Computed properties of Mn2Pd4SiGe (C2/m)

Mn2Pd4SiGe was modelled from MnPd2Ge (Cmcm) by making a 2 + 2 superlattice of Ge and Si (001) planes (on the ordered crystal's own axes).

How was it computed?
VASP relaxed the cell in PBEsol, with PBE PAW potentials (Si, Mn_pv, Ge_d, Pd), a 500 eV cutoff, Gaussian smearing of 0.1 eV. A copy was also relaxed with the machine-learned potential MACE-MPA-0.

Computing times, on virtual CPUs of a shared Intel Xeon server
Method | k-points | One run
PBEsol (VASP) | 10×10×2 | not given
r2SCAN (VASP) | 10×10×2 | not given
MACE-MPA-0 | n/a | under 1 s on 1 CPU
PBEsol+DMFT (w2dynamics) | 12×12×2 | 41 min on 16 CPUs
One run is the wall time to compute the 16-atom cell from scratch, at fixed geometry with those k-points, plus any analysis of its bands, orbitals and charges, which differs between methods. DMFT's k-points and times are for primitive cells, which can have fewer atoms, and one run covers its bands and all the iterations of its loop.

The formation energy's elemental references include antiferromagnetic fcc Mn. The spins were started parallel, and another order may lie lower.

What does the calculation predict?
Property | Method and value
Formation energy (eV/atom) | PBEsol gives −0.387, MACE-MPA-0 gives −0.401
Spin moment per atom (μB) | PBEsol gives 1.02
Volume per atom (Å³) | PBEsol gives 14.46, MACE-MPA-0 gives 14.99
Bulk modulus (GPa) | MACE-MPA-0 gives 124

It has no band gap in PBEsol, and the states at the Fermi level are mainly Pd d and Mn d. Dynamical mean-field theory (PBEsol+DMFT in w2dynamics; U = 6 eV and J = 0.76 eV on Mn d; U = 5.1 eV and J = 0.7 eV on Pd d) describes the paramagnet at 600 K. Such results depend on U and J. The paramagnet is a bad metal, in which d electrons of Mn scatter too strongly to form quasiparticles, so it has no mass enhancement. It has unscreened d moments of up to 3.8 μB.

What is known of its stability?
At 0 K, MACE-MPA-0 finds no imaginary vibration in a supercell of 64 atoms.

Where are the atoms?
The crystal is monoclinic (C2/m). Its primitive cell in POSCAR format:
Mn2Pd4SiGe
1.0
0.9231 -3.0402 0
-4.3988 -2.9959 -0.0001
-0.0004 -0.0001 -14.3308
Mn Si Ge Pd
4 2 2 8
Direct
0.5363 0.9273 0.8732
0.5332 0.9335 0.3768
0.4637 0.0727 0.6268
0.4668 0.0665 0.1232
0.2507 0.4986 0.8735
0.7493 0.5014 0.6265
0.2473 0.5054 0.3765
0.7527 0.4946 0.1235
0.8675 0.265 0.971
0.8701 0.2598 0.4813
0.1325 0.735 0.529
0.1299 0.7402 0.0187
0.1333 0.7335 0.7269
0.1289 0.7421 0.2252
0.8667 0.2665 0.7731
0.8711 0.2579 0.2748